Relaxed structures: Co6Ni4ZnSi19

A second Zn atom was put on Si sites at different distances from the first, in Zn-doped Co3Ni2Si10. All runs used one cell of 30 atoms, in which the atoms and the lattice relaxed.

Co6Ni4ZnSi19 (C2), relaxed in r2SCAN:
{"group": "C2", "cell": {"a": 5.337, "b": 26.805, "c": 5.336, "beta": 90.03}, "sites": [["Co", "4c", 0.2414, 0.2473, 0.2413], ["Co", "4c", 0.2497, 0.0505, 0.2502], ["Co", "4c", 0.2499, 0.4506, 0.2501], ["Ni", "4c", 0.2415, 0.3522, 0.7585], ["Ni", "4c", 0.2493, 0.649, 0.2508], ["Si", "2a", 0, 0.0004, 0], ["Si", "2a", 0, 0.0985, 0], ["Si", "2a", 0, 0.1988, 0], ["Si", "2a", 0, 0.2988, 0], ["Si", "2a", 0, 0.4034, 0], ["Si", "2a", 0, 0.5006, 0], ["Si", "2a", 0, 0.5985, 0], ["Si", "2a", 0, 0.6999, 0], ["Si", "2a", 0, 0.7986, 0], ["Si", "2a", 0, 0.9022, 0], ["Si", "2b", 0, 0.0004, 0.5], ["Si", "2b", 0, 0.0984, 0.5], ["Si", "2b", 0, 0.1999, 0.5], ["Si", "2b", 0, 0.2986, 0.5], ["Si", "2b", 0, 0.4021, 0.5], ["Si", "2b", 0, 0.5004, 0.5], ["Si", "2b", 0, 0.5985, 0.5], ["Si", "2b", 0, 0.7007, 0.5], ["Si", "2b", 0, 0.9016, 0.5], ["Zn", "2b", 0, 0.8003, 0.5]]}

Co6Ni4ZnSi19 (C2), relaxed in PBEsol:
{"group": "C2", "cell": {"a": 5.334, "b": 26.795, "c": 5.332, "beta": 90.04}, "sites": [["Co", "4c", 0.2412, 0.2474, 0.2412], ["Co", "4c", 0.2496, 0.0505, 0.2501], ["Co", "4c", 0.2498, 0.9506, 0.7496], ["Ni", "4c", 0.2413, 0.3522, 0.7587], ["Ni", "4c", 0.249, 0.649, 0.2511], ["Si", "2a", 0, 0.0003, 0], ["Si", "2a", 0, 0.0986, 0], ["Si", "2a", 0, 0.1987, 0], ["Si", "2a", 0, 0.2988, 0], ["Si", "2a", 0, 0.4034, 0], ["Si", "2a", 0, 0.5006, 0], ["Si", "2a", 0, 0.5985, 0], ["Si", "2a", 0, 0.6999, 0], ["Si", "2a", 0, 0.7987, 0], ["Si", "2a", 0, 0.9021, 0], ["Si", "2b", 0, 0.0003, 0.5], ["Si", "2b", 0, 0.0985, 0.5], ["Si", "2b", 0, 0.1999, 0.5], ["Si", "2b", 0, 0.2987, 0.5], ["Si", "2b", 0, 0.4021, 0.5], ["Si", "2b", 0, 0.5004, 0.5], ["Si", "2b", 0, 0.5985, 0.5], ["Si", "2b", 0, 0.7011, 0.5], ["Si", "2b", 0, 0.9013, 0.5], ["Zn", "2b", 0, 0.8003, 0.5]]}

Co3Ni2ZnSi9 (C2/m), close pair, relaxed in r2SCAN:
{"group": "C2/m", "cell": {"a": 5.355, "b": 26.821, "c": 5.355, "beta": 90.04}, "sites": [["Co", "4i", 0.232, 0, 0.232], ["Co", "8j", 0.2495, 0.2005, 0.2498], ["Ni", "8j", 0.2437, 0.1028, 0.7565], ["Si", "4g", 0, 0.0511, 0], ["Si", "4g", 0, 0.153, 0], ["Si", "4g", 0, 0.2503, 0], ["Si", "4g", 0, 0.3481, 0], ["Si", "4g", 0, 0.4508, 0], ["Si", "4h", 0, 0.0492, 0.5], ["Si", "4h", 0, 0.1519, 0.5], ["Si", "4h", 0, 0.25, 0.5], ["Si", "4h", 0, 0.3481, 0.5], ["Zn", "4h", 0, 0.4503, 0.5]]}

Co3Ni2ZnSi9 (C2/m), close pair, relaxed in PBEsol:
{"group": "C2/m", "cell": {"a": 5.349, "b": 26.807, "c": 5.351, "beta": 90.07}, "sites": [["Co", "4i", 0.2316, 0, 0.2317], ["Co", "8j", 0.2497, 0.2005, 0.25], ["Ni", "8j", 0.2437, 0.1027, 0.7564], ["Si", "4g", 0, 0.0512, 0], ["Si", "4g", 0, 0.153, 0], ["Si", "4g", 0, 0.2503, 0], ["Si", "4g", 0, 0.3481, 0], ["Si", "4g", 0, 0.4508, 0], ["Si", "4h", 0, 0.0492, 0.5], ["Si", "4h", 0, 0.1519, 0.5], ["Si", "4h", 0, 0.2501, 0.5], ["Si", "4h", 0, 0.3484, 0.5], ["Zn", "4h", 0, 0.4505, 0.5]]}

Co3Ni2ZnSi9 (C2), middle pair, relaxed in r2SCAN:
{"group": "C2", "cell": {"a": 5.351, "b": 26.856, "c": 3.778, "beta": 134.88}, "sites": [["Co", "2a", 0, 0.0051, 0], ["Co", "2a", 0, 0.1996, 0], ["Co", "2a", 0, 0.7987, 0], ["Ni", "2a", 0, 0.3956, 0], ["Ni", "2a", 0, 0.6018, 0], ["Si", "2b", 0, 0.0508, 0.5], ["Si", "2b", 0, 0.1517, 0.5], ["Si", "2b", 0, 0.2495, 0.5], ["Si", "2b", 0, 0.3473, 0.5], ["Si", "2b", 0, 0.4516, 0.5], ["Si", "2b", 0, 0.5507, 0.5], ["Si", "2b", 0, 0.6518, 0.5], ["Si", "2b", 0, 0.7492, 0.5], ["Si", "2b", 0, 0.847, 0.5], ["Zn", "2b", 0, 0.9498, 0.5]]}

Co3Ni2ZnSi9 (C2), middle pair, relaxed in PBEsol:
{"group": "C2", "cell": {"a": 5.347, "b": 26.827, "c": 3.775, "beta": 134.87}, "sites": [["Co", "2a", 0, 0.0049, 0], ["Co", "2a", 0, 0.1997, 0], ["Co", "2a", 0, 0.7987, 0], ["Ni", "2a", 0, 0.3957, 0], ["Ni", "2a", 0, 0.6017, 0], ["Si", "2b", 0, 0.0505, 0.5], ["Si", "2b", 0, 0.1516, 0.5], ["Si", "2b", 0, 0.2496, 0.5], ["Si", "2b", 0, 0.3474, 0.5], ["Si", "2b", 0, 0.4515, 0.5], ["Si", "2b", 0, 0.5506, 0.5], ["Si", "2b", 0, 0.6518, 0.5], ["Si", "2b", 0, 0.7493, 0.5], ["Si", "2b", 0, 0.8473, 0.5], ["Zn", "2b", 0, 0.9498, 0.5]]}

Co3Ni2ZnSi9 (C2/c), far pair, relaxed in r2SCAN:
{"group": "C2/c", "cell": {"a": 5.345, "b": 26.915, "c": 5.346, "beta": 90.05}, "sites": [["Co", "4d", 0.25, 0.25, 0.5], ["Co", "8f", 0.2498, 0.0495, 0.5008], ["Ni", "8f", 0.2411, 0.1473, 0.9912], ["Si", "4e", 0, 0.0002, 0.25], ["Si", "4e", 0, 0.0965, 0.75], ["Si", "4e", 0, 0.098, 0.25], ["Si", "4e", 0, 0.2006, 0.25], ["Si", "4e", 0, 0.2014, 0.75], ["Si", "4e", 0, 0.2994, 0.25], ["Si", "4e", 0, 0.402, 0.25], ["Si", "4e", 0, 0.4022, 0.75], ["Si", "4e", 0, 0.4999, 0.75], ["Zn", "4e", 0, 0.3023, 0.75]]}

Co3Ni2ZnSi9 (C2/c), far pair, relaxed in PBEsol:
{"group": "C2/c", "cell": {"a": 5.341, "b": 26.896, "c": 5.341, "beta": 90.01}, "sites": [["Co", "4d", 0.25, 0.25, 0.5], ["Co", "8f", 0.2499, 0.4505, 0.4997], ["Ni", "8f", 0.2404, 0.1474, 0.9906], ["Si", "4e", 0, 0.0002, 0.25], ["Si", "4e", 0, 0.0966, 0.75], ["Si", "4e", 0, 0.098, 0.25], ["Si", "4e", 0, 0.2006, 0.25], ["Si", "4e", 0, 0.2017, 0.75], ["Si", "4e", 0, 0.2994, 0.25], ["Si", "4e", 0, 0.4018, 0.75], ["Si", "4e", 0, 0.402, 0.25], ["Si", "4e", 0, 0.4999, 0.75], ["Zn", "4e", 0, 0.3024, 0.75]]}
